Relaxed structures: HfZr2TiO8

In HfZr2TiO8, every Zr atom was replaced by Ge, Ru or W. Each began in the structure of HfZr2TiO8, and the atoms and the lattice relaxed within its symmetry.

HfZr2TiO8 (Cmmm), relaxed in r2SCAN (VASP):
{"group": "Cmmm", "cell": {"a": 6.757, "b": 6.79, "c": 6.352}, "sites": [["Hf", "2b", 0, 0.5, 0], ["O", "4g", 0.1961, 0, 0], ["O", "4h", 0.2056, 0, 0.5], ["O", "8n", 0, 0.3109, 0.2604], ["Ti", "2c", 0, 0.5, 0.5], ["Zr", "4k", 0, 0, 0.2541]]}

HfZr2TiO8 (Cmmm), relaxed in LDA (Quantum ESPRESSO):
{"group": "Cmmm", "cell": {"a": 6.691, "b": 6.714, "c": 6.283}, "sites": [["Hf", "2b", 0, 0.5, 0], ["O", "4g", 0.1956, 0, 0], ["O", "4h", 0.2061, 0, 0.5], ["O", "8n", 0, 0.3105, 0.2615], ["Ti", "2c", 0, 0.5, 0.5], ["Zr", "4k", 0, 0, 0.2543]]}

HfGe2TiO8 (Cmmm), relaxed in LDA (Quantum ESPRESSO):
{"group": "Cmmm", "cell": {"a": 6.394, "b": 6.484, "c": 5.892}, "sites": [["Ge", "4k", 0, 0, 0.2551], ["Hf", "2b", 0, 0.5, 0], ["O", "4i", 0, 0.1834, 0], ["O", "4j", 0, 0.1921, 0.5], ["O", "8o", 0.2047, 0.5, 0.2628], ["Ti", "2c", 0, 0.5, 0.5]]}

HfRu2TiO8 (Cmmm), relaxed in PBEsol (VASP):
{"group": "Cmmm", "cell": {"a": 6.536, "b": 6.566, "c": 6.106}, "sites": [["Hf", "2b", 0, 0.5, 0], ["O", "4i", 0, 0.179, 0], ["O", "4j", 0, 0.1975, 0.5], ["O", "8o", 0.197, 0.5, 0.2616], ["Ru", "4k", 0, 0, 0.2597], ["Ti", "2c", 0, 0.5, 0.5]]}

HfRu2TiO8 (Cmmm), relaxed in LDA (Quantum ESPRESSO):
{"group": "Cmmm", "cell": {"a": 6.486, "b": 6.512, "c": 6.063}, "sites": [["Hf", "2b", 0, 0.5, 0], ["O", "4i", 0, 0.1787, 0], ["O", "4j", 0, 0.198, 0.5], ["O", "8o", 0.1975, 0.5, 0.2622], ["Ru", "4k", 0, 0, 0.26], ["Ti", "2c", 0, 0.5, 0.5]]}

HfW2TiO8 (Cmmm), relaxed in r2SCAN (VASP):
{"group": "Cmmm", "cell": {"a": 6.688, "b": 6.903, "c": 5.902}, "sites": [["Hf", "2b", 0, 0.5, 0], ["O", "4i", 0, 0.1901, 0], ["O", "4j", 0, 0.2206, 0.5], ["O", "8o", 0.2034, 0.5, 0.2591], ["Ti", "2c", 0, 0.5, 0.5], ["W", "4k", 0, 0, 0.2806]]}

HfW2TiO8 (Cmmm), relaxed in LDA (Quantum ESPRESSO):
{"group": "Cmmm", "cell": {"a": 6.637, "b": 6.824, "c": 5.844}, "sites": [["Hf", "2b", 0, 0.5, 0], ["O", "4i", 0, 0.189, 0], ["O", "4j", 0, 0.2192, 0.5], ["O", "8o", 0.2045, 0.5, 0.2604], ["Ti", "2c", 0, 0.5, 0.5], ["W", "4k", 0, 0, 0.2775]]}

HfW2TiO8 (Cmmm), held on the lattice of HfZr2TiO8, relaxed in r2SCAN (VASP):
{"group": "Cmmm", "cell": {"a": 6.757, "b": 6.79, "c": 6.352}, "sites": [["Hf", "2b", 0, 0.5, 0], ["O", "4g", 0.1852, 0, 0], ["O", "4h", 0.2131, 0, 0.5], ["O", "8n", 0, 0.2985, 0.2583], ["Ti", "2c", 0, 0.5, 0.5], ["W", "4k", 0, 0, 0.277]]}

HfW2TiO8 (Cmmm), held on the lattice of HfZr2TiO8, relaxed in PBEsol (VASP):
{"group": "Cmmm", "cell": {"a": 6.744, "b": 6.77, "c": 6.323}, "sites": [["Hf", "2b", 0, 0.5, 0], ["O", "4g", 0.1839, 0, 0], ["O", "4h", 0.2128, 0, 0.5], ["O", "8n", 0, 0.298, 0.2582], ["Ti", "2c", 0, 0.5, 0.5], ["W", "4k", 0, 0, 0.276]]}

HfW2TiO8 (Cmmm), held on the lattice of HfZr2TiO8, relaxed in LDA (Quantum ESPRESSO):
{"group": "Cmmm", "cell": {"a": 6.691, "b": 6.715, "c": 6.283}, "sites": [["Hf", "2b", 0, 0.5, 0], ["O", "4g", 0.1834, 0, 0], ["O", "4h", 0.2129, 0, 0.5], ["O", "8n", 0, 0.2982, 0.259], ["Ti", "2c", 0, 0.5, 0.5], ["W", "4k", 0, 0, 0.2756]]}
